Magnetic moments of Sr4Fe6WO16 (Fmm2)

The starting structure is that of Sr4Al6WO16 (I-43m), with Al replaced by Fe.

VASP relaxed the atoms and the lattice in PBE+U, with PBE PAW potentials (O, Fe_pv, Sr_sv, W_sv), a 520 eV cutoff, Gaussian smearing of 0.05 eV, U = 5.3 eV on Fe d, U = 6.2 eV on W d and 3×3×3 k-points along the computed cell's own vectors. r2SCAN was run once at that geometry, with no U, from the same starting spins. The spins are collinear and spin–orbit coupling is left out, so no moment has an orbital part. An atom's moment is the part within a sphere round it, so the atoms' moments needn't add up to the cell's. In a test, such moments on V to Ni lay typically 0.2 to 0.4 μB from measured ordered moments. In a test, a search of spin orders like the one below ended with antiparallel spins for three in four known antiferromagnets, and with parallel ones for seven in eight ferromagnets.

Computing times, on virtual CPUs of a shared server
Method | k-points | Work | Runs | Total CPU time
PBE+U (VASP) | 3×3×3 | 1 cell of 27 atoms, relaxed | 8 | 4.2 h
r2SCAN (VASP) | 3×3×3 | 1 cell of 27 atoms, fixed geometry | 1 | 1.9 h
A total includes any relaxation, mostly from another method's geometry, and further runs for band edges, spin states, other properties or references, whose cells and meshes can differ.

A machine-learned potential finds that the relaxed structure, once disturbed, distorts and gains about 5 meV per atom or more. The PBE+U formation energy is against the pure elements, each relaxed by the same method but with no U on Fe or W. It includes the fitted corrections of Wang et al. (2021) that the Materials Project uses: −0.687 eV for each O, −2.256 eV for each Fe and −4.438 eV for each W. In a test on known compounds, such values lay typically 0.05 eV per atom from measured enthalpies, and over 0.18 in one case of ten. It doesn't show whether the crystal is stable against other compounds.

The crystal is orthorhombic (Fmm2). Its 27-atom cell in POSCAR format:
Sr4Fe6WO16
1.0
-5.0286 5.0286 5.0522
5.0286 -5.0286 5.0522
5.0092 5.0092 -5.0522
O Fe Sr W
16 6 4 1
Direct
0.001 0.6339 0.3088
0.6683 0.3622 0.3606
0.0017 0.3077 0.6394
0.6949 0.6949 0.3291
0.6922 0.3251 0.6912
0.3077 0.0017 0.6394
0.3658 0.3658 0.6709
0.6339 0.001 0.3088
0.6344 0.3127 0
0.3622 0.6683 0.3606
0.3127 0.6344 0
0.7891 0.7891 0.7916
0.2035 0.9958 0
0.9958 0.2035 0
0.9974 0.9974 0.2084
0.3251 0.6922 0.6912
0.2522 0.5016 0.7491
0.7512 0.2512 0.5
0.5016 0.2522 0.7491
0.7525 0.5031 0.2509
0.2512 0.7512 0.5
0.5031 0.7525 0.2509
0.4784 0.0063 0
0.003 0.003 0.4846
0.5184 0.5184 0.5154
0.0063 0.4784 0
0.9964 0.9964 0

Spin moments in μB, in the same order of atoms:
PBE+U: −0.01 0.23 0.23 0.00 0.01 −0.23 0.00 0.01 0.00 −0.23 0.00 0.00 0.00 0.00 0.00 −0.01 4.16 4.20 −4.16 4.16 −4.20 −4.16 0.00 0.00 0.00 0.00 0.00
r2SCAN: −0.01 0.30 0.30 0.00 0.01 −0.30 0.00 0.01 0.00 −0.30 0.00 0.00 0.00 0.00 0.00 −0.01 3.90 3.95 −3.90 3.90 −3.95 −3.90 0.00 0.00 0.00 0.00 0.00

Property | Method and value
Net spin moment of the 27-atom cell | PBE+U gives 0.00 μB, r2SCAN gives 0.00 μB
Formation energy | PBE+U gives −2.262 eV/atom
Volume | PBE+U gives 18.85 Å³ per atom

In PBE+U the state given has antiparallel spins that cancel, and a gap at the computed k-points. Its spins started with sizes of 5 μB on Fe. The crystal was first relaxed from a start with parallel spins, and two other patterns of signs were then tried at that geometry. The lower lay 175 meV per atom of Fe below the first state, so it was relaxed in its turn and is the one given. The first had parallel spins, with a net moment of 30.00 μB for this cell. An order that wasn't tried may lie lower. The relaxation kept the symmetry of the atoms and their starting spins. Any distortions of under 0.02 Å were then averaged out. The crystal started in the space group I-43m and ended in Fmm2. That change may belong to this one state at 0 K, and need not be seen in a sample.